Relaxed structures: SrMgNiGa

In SrMgNiGa, every Ni atom was replaced by Cu, Ir or Au. Each began in the structure of SrMgNiGa, and the atoms and the lattice relaxed within its symmetry.

SrMgNiGa (R3m), relaxed in r2SCAN (our DFT code):
{"group": "R3m", "cell": {"a": 4.289, "c": 17.498}, "sites": [["Ga", "3a", 0, 0, 0.2093], ["Mg", "3a", 0, 0, 0.8149], ["Ni", "3a", 0, 0, 0.5367], ["Sr", "3a", 0, 0, 0.001]]}

SrMgNiGa (R3m), relaxed in PBEsol (our DFT code):
{"group": "R3m", "cell": {"a": 4.252, "c": 17.391}, "sites": [["Ga", "3a", 0, 0, 0.7892], ["Mg", "3a", 0, 0, 0.1877], ["Ni", "3a", 0, 0, 0.4609], ["Sr", "3a", 0, 0, 0.0002]]}

SrMgNiGa (R3m), relaxed in rVV10 (VASP):
{"group": "R3m", "cell": {"a": 4.335, "c": 17.445}, "sites": [["Ga", "3a", 0, 0, 0.2108], ["Mg", "3a", 0, 0, 0.8122], ["Ni", "3a", 0, 0, 0.5372], ["Sr", "3a", 0, 0, 0.0018]]}

SrMgNiGa (R3m), relaxed in r2SCAN-L (VASP):
{"group": "R3m", "cell": {"a": 4.293, "c": 17.369}, "sites": [["Ga", "3a", 0, 0, 0.7905], ["Mg", "3a", 0, 0, 0.1854], ["Ni", "3a", 0, 0, 0.4638], ["Sr", "3a", 0, 0, 0.9982]]}

SrMgNiGa (R3m), relaxed in r2SCAN+SOC (our DFT code):
{"group": "R3m", "cell": {"a": 4.29, "c": 17.492}, "sites": [["Ga", "3a", 0, 0, 0.2093], ["Mg", "3a", 0, 0, 0.815], ["Ni", "3a", 0, 0, 0.5367], ["Sr", "3a", 0, 0, 0.001]]}

SrMgNiGa (R3m), relaxed in HSE12 (our DFT code):
{"group": "R3m", "cell": {"a": 4.316, "c": 17.468}, "sites": [["Ga", "3a", 0, 0, 0.7911], ["Mg", "3a", 0, 0, 0.1838], ["Ni", "3a", 0, 0, 0.4648], ["Sr", "3a", 0, 0, 0.9983]]}

SrMgNiGa (R3m), relaxed in LDA (SIESTA):
{"group": "R3m", "cell": {"a": 4.21, "c": 16.786}, "sites": [["Ga", "3a", 0, 0, 0.2116], ["Mg", "3a", 0, 0, 0.8111], ["Ni", "3a", 0, 0, 0.5375], ["Sr", "3a", 0, 0, 0.0018]]}

SrMgCuGa (R3m), relaxed in PBEsol (our DFT code) (doubtful: two programs disagree under PBEsol):
{"group": "R3m", "cell": {"a": 4.339, "c": 17.465}, "sites": [["Cu", "3a", 0, 0, 0.462], ["Ga", "3a", 0, 0, 0.7892], ["Mg", "3a", 0, 0, 0.1876], ["Sr", "3a", 0, 0, 0.9992]]}

SrMgCuGa (R3m), relaxed in rVV10 (VASP):
{"group": "R3m", "cell": {"a": 4.428, "c": 17.529}, "sites": [["Cu", "3a", 0, 0, 0.4643], ["Ga", "3a", 0, 0, 0.7884], ["Mg", "3a", 0, 0, 0.1881], ["Sr", "3a", 0, 0, 0.9972]]}

SrMgCuGa (R3m), relaxed in r2SCAN+SOC (our DFT code):
{"group": "R3m", "cell": {"a": 4.38, "c": 17.597}, "sites": [["Cu", "3a", 0, 0, 0.4636], ["Ga", "3a", 0, 0, 0.791], ["Mg", "3a", 0, 0, 0.185], ["Sr", "3a", 0, 0, 0.9984]]}

SrMgCuGa (R3m), relaxed in HSE06 (our DFT code):
{"group": "R3m", "cell": {"a": 4.404, "c": 17.983}, "sites": [["Cu", "3a", 0, 0, 0.4628], ["Ga", "3a", 0, 0, 0.7899], ["Mg", "3a", 0, 0, 0.1866], ["Sr", "3a", 0, 0, 0.9988]]}

SrMgCuGa (R3m), relaxed in HSE12 (our DFT code):
{"group": "R3m", "cell": {"a": 4.417, "c": 17.871}, "sites": [["Cu", "3a", 0, 0, 0.4634], ["Ga", "3a", 0, 0, 0.7905], ["Mg", "3a", 0, 0, 0.1857], ["Sr", "3a", 0, 0, 0.9984]]}

SrMgCuGa (R3m), relaxed in LDA (SIESTA):
{"group": "R3m", "cell": {"a": 4.306, "c": 16.847}, "sites": [["Cu", "3a", 0, 0, 0.5358], ["Ga", "3a", 0, 0, 0.2122], ["Mg", "3a", 0, 0, 0.8111], ["Sr", "3a", 0, 0, 0.003]]}

SrMgIrGa (R3m), relaxed in PBEsol (our DFT code):
{"group": "R3m", "cell": {"a": 4.346, "c": 16.94}, "sites": [["Ga", "3a", 0, 0, 0.7874], ["Ir", "3a", 0, 0, 0.4619], ["Mg", "3a", 0, 0, 0.19], ["Sr", "3a", 0, 0, 0.9988]]}

SrMgIrGa (R3m), relaxed in rVV10 (VASP):
{"group": "R3m", "cell": {"a": 4.439, "c": 16.937}, "sites": [["Ga", "3a", 0, 0, 0.2135], ["Ir", "3a", 0, 0, 0.5348], ["Mg", "3a", 0, 0, 0.8101], ["Sr", "3a", 0, 0, 0.0036]]}

SrMgIrGa (R3m), relaxed in r2SCAN-L (VASP):
{"group": "R3m", "cell": {"a": 4.384, "c": 16.974}, "sites": [["Ga", "3a", 0, 0, 0.2119], ["Ir", "3a", 0, 0, 0.5346], ["Mg", "3a", 0, 0, 0.8123], ["Sr", "3a", 0, 0, 0.0031]]}

SrMgIrGa (R3m), relaxed in r2SCAN+SOC (our DFT code):
{"group": "R3m", "cell": {"a": 4.365, "c": 17.194}, "sites": [["Ga", "3a", 0, 0, 0.7887], ["Ir", "3a", 0, 0, 0.4637], ["Mg", "3a", 0, 0, 0.1875], ["Sr", "3a", 0, 0, 0.9981]]}

SrMgIrGa (R3m), relaxed in HSE06 (our DFT code):
{"group": "R3m", "cell": {"a": 4.356, "c": 17.341}, "sites": [["Ga", "3a", 0, 0, 0.2118], ["Ir", "3a", 0, 0, 0.5366], ["Mg", "3a", 0, 0, 0.8118], ["Sr", "3a", 0, 0, 0.0018]]}

SrMgIrGa (R3m), relaxed in HSE12 (our DFT code):
{"group": "R3m", "cell": {"a": 4.353, "c": 17.309}, "sites": [["Ga", "3a", 0, 0, 0.2117], ["Ir", "3a", 0, 0, 0.5363], ["Mg", "3a", 0, 0, 0.8121], ["Sr", "3a", 0, 0, 0.002]]}

SrMgIrGa (R3m), relaxed in LDA (SIESTA):
{"group": "R3m", "cell": {"a": 4.334, "c": 16.268}, "sites": [["Ga", "3a", 0, 0, 0.2139], ["Ir", "3a", 0, 0, 0.5364], ["Mg", "3a", 0, 0, 0.8086], ["Sr", "3a", 0, 0, 0.0032]]}

SrMgAuGa (R3m), unstable to distortion according to a learned potential, relaxed in PBEsol (our DFT code):
{"group": "R3m", "cell": {"a": 4.497, "c": 17.088}, "sites": [["Au", "3a", 0, 0, 0.4661], ["Ga", "3a", 0, 0, 0.7863], ["Mg", "3a", 0, 0, 0.1889], ["Sr", "3a", 0, 0, 0.9967]]}

SrMgAuGa (R3m), unstable to distortion according to a learned potential, relaxed in rVV10 (VASP):
{"group": "R3m", "cell": {"a": 4.606, "c": 16.865}, "sites": [["Au", "3a", 0, 0, 0.4855], ["Ga", "3a", 0, 0, 0.7768], ["Mg", "3a", 0, 0, 0.1874], ["Sr", "3a", 0, 0, 0.9883]]}

SrMgAuGa (R3m), unstable to distortion according to a learned potential, relaxed in r2SCAN+SOC (our DFT code):
{"group": "R3m", "cell": {"a": 4.508, "c": 17.364}, "sites": [["Au", "3a", 0, 0, 0.4675], ["Ga", "3a", 0, 0, 0.7877], ["Mg", "3a", 0, 0, 0.1864], ["Sr", "3a", 0, 0, 0.9964]]}

SrMgAuGa (R3m), unstable to distortion according to a learned potential, relaxed in HSE06 (our DFT code):
{"group": "R3m", "cell": {"a": 4.548, "c": 17.444}, "sites": [["Au", "3a", 0, 0, 0.4662], ["Ga", "3a", 0, 0, 0.7885], ["Mg", "3a", 0, 0, 0.1867], ["Sr", "3a", 0, 0, 0.9967]]}

SrMgAuGa (R3m), unstable to distortion according to a learned potential, relaxed in HSE12 (our DFT code):
{"group": "R3m", "cell": {"a": 4.557, "c": 17.306}, "sites": [["Au", "3a", 0, 0, 0.5334], ["Ga", "3a", 0, 0, 0.2106], ["Mg", "3a", 0, 0, 0.8145], ["Sr", "3a", 0, 0, 0.0036]]}

SrMgAuGa (R3m), unstable to distortion according to a learned potential, relaxed in LDA (SIESTA):
{"group": "R3m", "cell": {"a": 4.474, "c": 16.309}, "sites": [["Au", "3a", 0, 0, 0.4742], ["Ga", "3a", 0, 0, 0.7806], ["Mg", "3a", 0, 0, 0.1906], ["Sr", "3a", 0, 0, 0.9927]]}

SrMgIrGa (R3m), held on the lattice of SrMgNiGa, relaxed in r2SCAN (our DFT code):
{"group": "R3m", "cell": {"a": 4.289, "c": 17.498}, "sites": [["Ga", "3a", 0, 0, 0.7875], ["Ir", "3a", 0, 0, 0.4625], ["Mg", "3a", 0, 0, 0.1894], ["Sr", "3a", 0, 0, 0.9985]]}

SrMgIrGa (R3m), held on the lattice of SrMgNiGa, relaxed in PBEsol (our DFT code):
{"group": "R3m", "cell": {"a": 4.252, "c": 17.389}, "sites": [["Ga", "3a", 0, 0, 0.7862], ["Ir", "3a", 0, 0, 0.4602], ["Mg", "3a", 0, 0, 0.192], ["Sr", "3a", 0, 0, 0.9996]]}

SrMgIrGa (R3m), held on the lattice of SrMgNiGa, relaxed in rVV10 (VASP):
{"group": "R3m", "cell": {"a": 4.336, "c": 17.44}, "sites": [["Ga", "3a", 0, 0, 0.785], ["Ir", "3a", 0, 0, 0.4636], ["Mg", "3a", 0, 0, 0.1922], ["Sr", "3a", 0, 0, 0.9972]]}

SrMgIrGa (R3m), held on the lattice of SrMgNiGa, relaxed in r2SCAN+SOC (our DFT code):
{"group": "R3m", "cell": {"a": 4.29, "c": 17.49}, "sites": [["Ga", "3a", 0, 0, 0.7876], ["Ir", "3a", 0, 0, 0.4623], ["Mg", "3a", 0, 0, 0.1893], ["Sr", "3a", 0, 0, 0.9987]]}

SrMgIrGa (R3m), held on the lattice of SrMgNiGa, relaxed in HSE06 (our DFT code):
{"group": "R3m", "cell": {"a": 4.314, "c": 17.55}, "sites": [["Ga", "3a", 0, 0, 0.7874], ["Ir", "3a", 0, 0, 0.4627], ["Mg", "3a", 0, 0, 0.1895], ["Sr", "3a", 0, 0, 0.9985]]}

SrMgIrGa (R3m), held on the lattice of SrMgNiGa, relaxed in HSE12 (our DFT code):
{"group": "R3m", "cell": {"a": 4.316, "c": 17.472}, "sites": [["Ga", "3a", 0, 0, 0.7876], ["Ir", "3a", 0, 0, 0.4632], ["Mg", "3a", 0, 0, 0.1891], ["Sr", "3a", 0, 0, 0.9981]]}

SrMgIrGa (R3m), held on the lattice of SrMgNiGa, relaxed in LDA (SIESTA):
{"group": "R3m", "cell": {"a": 4.211, "c": 16.785}, "sites": [["Ga", "3a", 0, 0, 0.7843], ["Ir", "3a", 0, 0, 0.4621], ["Mg", "3a", 0, 0, 0.1942], ["Sr", "3a", 0, 0, 0.9974]]}
